Relaxed structures: InGa5Se5S

In InGa5Se5S, a fraction x of the Ga atoms was replaced by Al. Every composition used one cell of 12 atoms with 5 of these sites, and the atoms and the lattice relaxed.

InGa5Se5S (Cm), relaxed in r2SCAN+D3(BJ) (VASP):
{"group": "Cm", "cell": {"a": 16.223, "b": 3.772, "c": 11.861, "beta": 125.03}, "sites": [["Ga", "2a", 0.0703, 0, 0.9851], ["Ga", "2a", 0.1014, 0.5, 0.3529], ["Ga", "2a", 0.2378, 0.5, 0.3217], ["Ga", "2a", 0.2563, 0, 0.6834], ["Ga", "2a", 0.4338, 0.5, 0.0153], ["In", "2a", 0.3975, 0, 0.6433], ["S", "2a", 0.4049, 0.5, 0.5094], ["Se", "2a", 0.0845, 0.5, 0.8642], ["Se", "2a", 0.138, 0.5, 0.5863], ["Se", "2a", 0.243, 0, 0.1932], ["Se", "2a", 0.3142, 0, 0.9252], ["Se", "2a", 0.4822, 0.5, 0.2538]]}

InGa5Se5S (Cm), relaxed in rev-vdW-DF2 (VASP):
{"group": "Cm", "cell": {"a": 16.182, "b": 3.807, "c": 11.905, "beta": 124.6}, "sites": [["Ga", "2a", 0.0663, 0, 0.9842], ["Ga", "2a", 0.2447, 0.5, 0.3162], ["Ga", "2a", 0.2615, 0, 0.6784], ["Ga", "2a", 0.3995, 0, 0.647], ["Ga", "2a", 0.4286, 0.5, 0.0153], ["In", "2a", 0.1021, 0.5, 0.3569], ["S", "2a", 0.0934, 0, 0.491], ["Se", "2a", 0.0202, 0, 0.7457], ["Se", "2a", 0.1875, 0.5, 0.0738], ["Se", "2a", 0.2545, 0.5, 0.8071], ["Se", "2a", 0.3645, 0, 0.4133], ["Se", "2a", 0.4133, 0, 0.137]]}

InAl2Ga3Se5S (Cm), relaxed in rev-vdW-DF2 (VASP):
{"group": "Cm", "cell": {"a": 16.308, "b": 3.798, "c": 11.947, "beta": 125.1}, "sites": [["Al", "2a", 0.0789, 0, 0.9836], ["Al", "2a", 0.2491, 0, 0.6883], ["Ga", "2a", 0.1003, 0.5, 0.3504], ["Ga", "2a", 0.2398, 0.5, 0.3243], ["Ga", "2a", 0.438, 0.5, 0.0125], ["In", "2a", 0.3906, 0, 0.6422], ["S", "2a", 0.4065, 0.5, 0.5127], ["Se", "2a", 0.0853, 0.5, 0.8599], ["Se", "2a", 0.1337, 0.5, 0.5849], ["Se", "2a", 0.2471, 0, 0.1951], ["Se", "2a", 0.3143, 0, 0.9289], ["Se", "2a", 0.4804, 0.5, 0.2513]]}

InAl3Ga2Se5S (Cm), relaxed in rev-vdW-DF2 (VASP):
{"group": "Cm", "cell": {"a": 16.361, "b": 3.792, "c": 11.962, "beta": 125.3}, "sites": [["Al", "2a", 0.2533, 0.5, 0.312], ["Al", "2a", 0.2533, 0, 0.6756], ["Al", "2a", 0.4241, 0.5, 0.0176], ["Ga", "2a", 0.0626, 0, 0.9849], ["Ga", "2a", 0.3962, 0, 0.6509], ["In", "2a", 0.1118, 0.5, 0.3575], ["S", "2a", 0.0928, 0, 0.4856], ["Se", "2a", 0.0182, 0, 0.7468], ["Se", "2a", 0.1862, 0.5, 0.0709], ["Se", "2a", 0.2534, 0.5, 0.8066], ["Se", "2a", 0.3675, 0, 0.4171], ["Se", "2a", 0.4165, 0, 0.1405]]}

InAl4GaSe5S (Cm), relaxed in rev-vdW-DF2 (VASP):
{"group": "Cm", "cell": {"a": 16.414, "b": 3.787, "c": 11.977, "beta": 125.5}, "sites": [["Al", "2a", 0.2513, 0.5, 0.3129], ["Al", "2a", 0.2563, 0, 0.6758], ["Al", "2a", 0.4016, 0, 0.6482], ["Al", "2a", 0.4213, 0.5, 0.0153], ["Ga", "2a", 0.0612, 0, 0.9861], ["In", "2a", 0.1111, 0.5, 0.3597], ["S", "2a", 0.0928, 0, 0.4872], ["Se", "2a", 0.0197, 0, 0.7476], ["Se", "2a", 0.1852, 0.5, 0.072], ["Se", "2a", 0.2519, 0.5, 0.8052], ["Se", "2a", 0.367, 0, 0.4154], ["Se", "2a", 0.4166, 0, 0.1405]]}

InAl5Se5S (Cm), relaxed in rev-vdW-DF2 (VASP):
{"group": "Cm", "cell": {"a": 16.477, "b": 3.781, "c": 11.973, "beta": 125.61}, "sites": [["Al", "2a", 0.0752, 0, 0.9837], ["Al", "2a", 0.1002, 0.5, 0.3513], ["Al", "2a", 0.2446, 0.5, 0.3226], ["Al", "2a", 0.2504, 0, 0.6856], ["Al", "2a", 0.4335, 0.5, 0.0166], ["In", "2a", 0.3922, 0, 0.6429], ["S", "2a", 0.4072, 0.5, 0.5125], ["Se", "2a", 0.0848, 0.5, 0.8604], ["Se", "2a", 0.1345, 0.5, 0.5844], ["Se", "2a", 0.2475, 0, 0.1928], ["Se", "2a", 0.3131, 0, 0.927], ["Se", "2a", 0.4808, 0.5, 0.2542]]}
